Computed properties of BaZrTi2O7 (C2)

BaZrTi2O7 was modelled from CaZrTi2O7 (C2) by replacing Ca by Ba.

How was it computed?
We optimised the atoms and lattice with plane-wave HSE06 in VASP, keeping the symmetry. For comparison we relaxed it with r2SCAN (VASP), the machine-learned potential MACE-MPA-0+D3(BJ) and r2SCAN-L (VASP).

Computing times, on virtual CPUs of a shared Intel Xeon server
Method | k-points | One run
HSE06 (VASP) | 3×3×3 | 7 min on 16 CPUs
r2SCAN (VASP) | 5×5×5 | 5.5 min on 2 CPUs
r2SCAN-L (VASP) | 5×5×5 | 3.4 min on 2 CPUs
revTPSS (VASP) | 5×5×5 | 3.4 min on 4 CPUs
B1WC (VASP) | 3×3×3 | 4.1 min on 16 CPUs
HSE06+BSE (VASP) | 4×4×4 | 15 min on 16 CPUs
MACE-MPA-0+D3(BJ) | n/a | 1 s on 1 CPU
One run is the wall time to compute the 11-atom cell from scratch, at fixed geometry with those k-points, plus any analysis of its bands, orbitals and charges, which differs between methods. Semilocal runs correct the energies, forces and stresses of HSE06 (VASP) for a coarse k-mesh, and a single run's time leaves them out. The time of a method with +BSE in its name includes its semilocal bands and screening, but not the run whose gap it borrows.

r2SCAN-L is an orbital-free form of r2SCAN, which takes the density's Laplacian in place of the kinetic energy density. r2SCAN-L typically makes a semiconductor's gap 0.8 eV too narrow. The HSE06 k-mesh is coarse, which can put its gap about 0.05 eV off.

Where are the atoms?
Monoclinic, C2 (No. 5), with a = 7.516 Å, b = 9.119 Å, c = 4.984 Å, β = 100.1°
O 2b (0, 0.212, 1/2), 4c (0.123, 0.788, 0.265), 4c (0.168, 0.458, 0.234), 4c (0.291, 0.153, 0.210)
Ba 2a (0, 0.018, 0)
Ti 4c (0.216, 0.288, 0.427)
Zr 2a (0, 0.611, 0)

Ba has 4 O at 2.56 to 2.57 Å; Zr has 6 O at 2.07 to 2.19 Å; Ti has 4 O at 1.78 to 1.86 Å.

What does the calculation predict?
Property | Method and value
Band gap (eV) | HSE06 gives 5.47, r2SCAN gives 4.23, r2SCAN-L gives 3.87
Formation energy (eV/atom) | HSE06 gives −3.330, r2SCAN gives −3.442, MACE-MPA-0+D3(BJ) gives −3.284, r2SCAN-L gives −3.329
Volume per atom (Å³) | HSE06 gives 15.29, r2SCAN gives 15.34, MACE-MPA-0+D3(BJ) gives 15.67, r2SCAN-L gives 15.31
Bulk modulus (GPa) | MACE-MPA-0+D3(BJ) gives 94
Harmonic-mean electron mass (m_e) | HSE06 gives 1.840, r2SCAN gives 2.117, r2SCAN-L gives 2.259

In HSE06 the valence edge is mainly O p. Excitons were added by the Bethe-Salpeter equation (HSE06+BSE, in VASP), on PBEsol bands moved rigidly to the gap of HSE06. In tests, such excitons' binding energies lay up to 35% above those of published calculations. The ions are held still. In a polar crystal their screening weakens the real binding, at times severalfold if it is well under 1 eV. The equation's k-mesh and limited bands can put its refractive index 5% off, or 10% near the absorption edge. HSE06's gap is often 1 to 3 eV too narrow in a wide-gap crystal, and about 1 eV in a thin film, which puts the excitons too low by as much, and an index up to 15% too high. In HSE06+BSE, the lowest direct exciton's binding energy is 1.10 eV, the lowest bright exciton's energy is 4.62 eV and the mean refractive index at 589 nm is 2.14. The binding energy counts from the smallest direct gap, and that exciton is dark or weak.

What is known of its stability?
At 0 K, MACE-MPA-0+D3(BJ) finds no imaginary vibration in a supercell of 22 atoms.